Relaxed structures: CoAuCu4Sn6

Films of CoAuCu4Sn6 with (100) faces were cut to different thicknesses. Each has the bulk's composition, and bare surfaces. Indices refer to the conventional cell of the ordered crystal (C2/m). The in-plane lattice was held at the bulk's, and all atoms relaxed.

CoAuCu4Sn6 (C2/m), relaxed in PBEsol:
{"group": "C2/m", "cell": {"a": 12.465, "b": 4.096, "c": 8.718, "beta": 90.52}, "sites": [["Au", "2d", 0, 0.5, 0.5], ["Co", "2a", 0, 0, 0], ["Cu", "4i", 0.1722, 0.5, 0.331], ["Cu", "4i", 0.1723, 0, 0.8425], ["Sn", "4i", 0.0275, 0, 0.2851], ["Sn", "4i", 0.1275, 0.5, 0.0244], ["Sn", "4i", 0.1987, 0.5, 0.6441]]}

The (100) surface of CoAuCu4Sn6 (C2/m), 6.2 Å film, relaxed in r2SCAN:
12
Lattice="4.12 0 0 0 8.763 0 0 0 17.9549" pbc="T T F"
Sn 0 5.644 6.438
Cu 0 2.889 6.873
Cu 2.06 7.262 6.968
Sn 0 0.223 7.386
Sn 2.06 2.563 8.571
Co 2.06 0.057 8.977
Au 0 4.439 8.977
Sn 2.06 6.314 9.384
Sn 0 8.655 10.569
Cu 2.06 1.616 10.987
Cu 0 5.988 11.082
Sn 0 3.234 11.517

The (100) surface of CoAuCu4Sn6 (C2/m), 6.2 Å film, relaxed in PBEsol:
12
Lattice="4.0963 0 0 0 8.7186 0 0 0 17.9549" pbc="T T F"
Sn 0 5.612 6.456
Cu 0 2.878 6.866
Cu 2.048 7.223 6.982
Sn 0 0.22 7.385
Sn 2.048 2.551 8.551
Co 2.048 0.057 8.977
Au 0 4.416 8.977
Sn 2.048 6.282 9.404
Sn 0 8.613 10.57
Cu 2.048 1.609 10.973
Cu 0 5.955 11.089
Sn 0 3.22 11.499

The (100) surface of CoAuCu4Sn6 (C2/m), 12.5 Å film, relaxed in r2SCAN:
24
Lattice="4.12 0 0 0 8.763 0 0 0 24.188" pbc="T T F"
Sn 0 5.589 6.363
Cu 0 2.861 6.895
Cu 2.06 7.234 6.904
Sn 0 0.202 7.297
Sn 2.06 2.522 8.605
Co 2.06 0.03 8.941
Au 0 4.46 8.958
Sn 2.06 6.295 9.322
Sn 0 8.614 10.49
Cu 2.06 1.434 11.115
Cu 0 5.929 11.154
Sn 0 3.173 11.416
Sn 2.06 5.762 12.772
Cu 2.06 3.006 13.034
Cu 0 7.501 13.073
Sn 2.06 0.321 13.698
Sn 0 2.64 14.866
Co 0 0.142 15.247
Au 2.06 4.475 15.23
Sn 0 6.413 15.583
Sn 2.06 8.733 16.891
Cu 0 1.701 17.284
Cu 2.06 6.074 17.293
Sn 2.06 3.346 17.825

The (100) surface of CoAuCu4Sn6 (C2/m), 12.5 Å film, relaxed in PBEsol:
24
Lattice="4.0963 0 0 0 8.7186 0 0 0 24.188" pbc="T T F"
Sn 0 5.564 6.399
Cu 0 2.85 6.917
Cu 2.048 7.204 6.929
Sn 0 0.204 7.321
Sn 2.048 2.52 8.627
Co 2.048 0.038 8.957
Au 0 4.443 8.973
Sn 2.048 6.269 9.346
Sn 0 8.571 10.518
Cu 2.048 1.426 11.125
Cu 0 5.898 11.157
Sn 0 3.162 11.419
Sn 2.048 5.728 12.769
Cu 2.048 2.992 13.031
Cu 0 7.464 13.063
Sn 2.048 0.319 13.67
Sn 0 2.621 14.842
Co 0 0.133 15.231
Au 2.048 4.446 15.215
Sn 0 6.37 15.561
Sn 2.048 8.685 16.867
Cu 0 1.686 17.259
Cu 2.048 6.039 17.271
Sn 2.048 3.326 17.789

The (100) surface of CoAuCu4Sn6 (C2/m), 18.7 Å film, relaxed in r2SCAN:
36
Lattice="4.12 0 0 0 8.763 0 0 0 30.4212" pbc="T T F"
Sn 0 5.624 6.329
Cu 0 2.878 6.871
Cu 2.06 7.265 6.883
Sn 0 0.233 7.245
Sn 2.06 2.546 8.61
Co 2.06 0.058 8.905
Au 0 4.483 8.916
Sn 2.06 6.318 9.308
Sn 0 8.628 10.463
Cu 2.06 1.444 11.097
Cu 0 5.935 11.128
Sn 0 3.2 11.407
Sn 2.06 5.741 12.733
Cu 2.06 3 13.031
Cu 0 7.486 13.058
Sn 2.06 0.321 13.617
Sn 0 2.609 14.838
Co 0 0.115 15.211
Au 2.06 4.496 15.211
Sn 0 6.383 15.584
Sn 2.06 8.671 16.804
Cu 0 1.507 17.363
Cu 2.06 5.992 17.39
Sn 2.06 3.252 17.688
Sn 0 5.792 19.014
Cu 0 3.057 19.294
Cu 2.06 7.549 19.324
Sn 0 0.364 19.958
Sn 2.06 2.675 21.113
Co 2.06 0.172 21.516
Au 0 4.51 21.505
Sn 2.06 6.446 21.811
Sn 0 8.759 23.176
Cu 2.06 1.728 23.538
Cu 0 6.115 23.551
Sn 0 3.369 24.092

The (100) surface of CoAuCu4Sn6 (C2/m), 18.7 Å film, relaxed in PBEsol:
36
Lattice="4.0963 0 0 0 8.7186 0 0 0 30.4212" pbc="T T F"
Sn 0 5.599 6.391
Cu 0 2.87 6.912
Cu 2.048 7.236 6.928
Sn 0 0.237 7.294
Sn 2.048 2.541 8.645
Co 2.048 0.061 8.945
Au 0 4.463 8.957
Sn 2.048 6.289 9.348
Sn 0 8.586 10.512
Cu 2.048 1.44 11.122
Cu 0 5.906 11.151
Sn 0 3.185 11.429
Sn 2.048 5.714 12.75
Cu 2.048 2.988 13.049
Cu 0 7.453 13.067
Sn 2.048 0.322 13.616
Sn 0 2.598 14.849
Co 0 0.114 15.211
Au 2.048 4.473 15.211
Sn 0 6.349 15.572
Sn 2.048 8.625 16.805
Cu 0 1.494 17.355
Cu 2.048 5.959 17.372
Sn 2.048 3.233 17.671
Sn 0 5.762 18.992
Cu 0 3.041 19.27
Cu 2.048 7.506 19.299
Sn 0 0.361 19.909
Sn 2.048 2.658 21.073
Co 2.048 0.168 21.477
Au 0 4.484 21.464
Sn 2.048 6.406 21.776
Sn 0 8.71 23.127
Cu 2.048 1.711 23.493
Cu 0 6.077 23.509
Sn 0 3.347 24.03
